Relaxed structures: Al3In

Films of Al3In with (100) faces were cut to different thicknesses. Each has the bulk's composition, and bare surfaces. The in-plane lattice was held at the bulk's, and all atoms relaxed.

Al3In (I4/mmm), relaxed in PBEsol (CP2K):
{"group": "I4/mmm", "cell": {"a": 4.142, "c": 8.823}, "sites": [["Al", "2b", 0, 0, 0.5], ["Al", "4d", 0, 0.5, 0.25], ["In", "2a", 0, 0, 0]]}

The (100) surface of Al3In (I4/mmm), 4.2 Å film, relaxed in PBE (GPAW):
8
Lattice="4.1588 0 0 0 8.925 0 0 0 15.1053" pbc="T T F"
In 0 6.694 5.614
Al 2.079 0.347 6.713
Al 2.079 4.116 6.713
Al 0 2.231 6.977
Al 2.079 6.694 8.128
Al 0 4.809 8.392
Al 0 8.578 8.392
In 2.079 2.231 9.491

The (100) surface of Al3In (I4/mmm), 4.2 Å film, relaxed in PBEsol (CP2K):
8
Lattice="4.1428 0 0 0 8.8178 0 0 0 15.1053" pbc="T T F"
In 0 6.613 5.91
Al 2.071 0.211 6.633
Al 2.071 4.198 6.633
Al 0 2.204 6.777
Al 2.071 6.613 8.328
Al 0 4.62 8.472
Al 0 8.607 8.472
In 2.071 2.204 9.195

The (100) surface of Al3In (I4/mmm), 6.3 Å film, relaxed in PBE (GPAW):
12
Lattice="4.1588 0 0 0 8.925 0 0 0 17.2106" pbc="T T F"
In 0 6.694 6.076
Al 0 2.231 6.41
Al 2.079 0.027 6.63
Al 2.079 4.435 6.63
In 2.079 2.231 8.605
Al 0 4.634 8.605
Al 2.079 6.694 8.605
Al 0 8.754 8.605
Al 2.079 0.027 10.581
Al 2.079 4.435 10.581
Al 0 2.231 10.801
In 0 6.694 11.134

The (100) surface of Al3In (I4/mmm), 6.3 Å film, relaxed in PBEsol (CP2K):
12
Lattice="4.1428 0 0 0 8.8178 0 0 0 17.2106" pbc="T T F"
In 0 6.613 6.158
Al 0 2.204 6.435
Al 2.071 0.022 6.603
Al 2.071 4.387 6.603
In 2.071 2.204 8.605
Al 0 4.538 8.605
Al 2.071 6.613 8.605
Al 0 8.689 8.605
Al 2.071 0.022 10.608
Al 2.071 4.387 10.608
Al 0 2.204 10.775
In 0 6.613 11.053

The (100) surface of Al3In (I4/mmm), 8.4 Å film, relaxed in PBE (GPAW):
16
Lattice="4.1588 0 0 0 8.925 0 0 0 19.316" pbc="T T F"
In 0 6.694 6.07
Al 0 2.231 6.45
Al 2.079 0.118 6.557
Al 2.079 4.345 6.557
Al 2.079 6.694 8.455
Al 0 4.503 8.588
Al 0 8.884 8.588
In 2.079 2.231 8.718
In 0 6.694 10.598
Al 2.079 0.041 10.728
Al 2.079 4.422 10.728
Al 0 2.231 10.861
Al 0 4.58 12.759
Al 0 8.807 12.759
Al 2.079 6.694 12.866
In 2.079 2.231 13.246

The (100) surface of Al3In (I4/mmm), 8.4 Å film, relaxed in PBEsol (CP2K):
16
Lattice="4.1428 0 0 0 8.8178 0 0 0 19.316" pbc="T T F"
In 0 6.613 6.126
Al 2.071 0.089 6.549
Al 0 2.204 6.456
Al 2.071 4.32 6.549
Al 2.071 6.613 8.474
Al 0 4.446 8.586
Al 0 8.781 8.586
In 2.071 2.204 8.704
In 0 6.613 10.612
Al 2.071 0.037 10.73
Al 2.071 4.372 10.73
Al 0 2.204 10.842
Al 0 4.498 12.767
Al 0 8.729 12.767
Al 2.071 6.613 12.86
In 2.071 2.204 13.19

The (100) surface of Al3In (I4/mmm), 10.5 Å film, relaxed in PBE (GPAW):
20
Lattice="4.1588 0 0 0 8.925 0 0 0 21.4213" pbc="T T F"
In 0 6.694 6.08
Al 0 2.231 6.431
Al 2.079 0.073 6.538
Al 2.079 4.39 6.538
Al 2.079 6.694 8.449
In 2.079 2.231 8.628
Al 0 4.533 8.557
Al 0 8.854 8.557
Al 0 2.231 10.711
Al 2.079 4.463 10.711
In 0 6.694 10.711
Al 2.079 8.924 10.711
In 2.079 2.231 12.794
Al 0 4.533 12.865
Al 0 8.854 12.865
Al 2.079 6.694 12.972
Al 2.079 0.073 14.883
Al 2.079 4.39 14.883
Al 0 2.231 14.99
In 0 6.694 15.341

The (100) surface of Al3In (I4/mmm), 10.5 Å film, relaxed in PBEsol (CP2K):
20
Lattice="4.1428 0 0 0 8.8178 0 0 0 21.4213" pbc="T T F"
In 0 6.613 6.166
Al 0 2.204 6.469
Al 2.071 0.058 6.557
Al 2.071 4.351 6.557
Al 2.071 6.613 8.489
In 2.071 2.204 8.638
Al 0 4.467 8.577
Al 0 8.76 8.577
Al 0 2.204 10.711
Al 2.071 4.411 10.711
In 0 6.613 10.711
Al 2.071 8.815 10.711
In 2.071 2.204 12.783
Al 0 4.467 12.844
Al 0 8.76 12.844
Al 2.071 6.613 12.932
Al 2.071 0.058 14.864
Al 2.071 4.351 14.864
Al 0 2.204 14.952
In 0 6.613 15.256
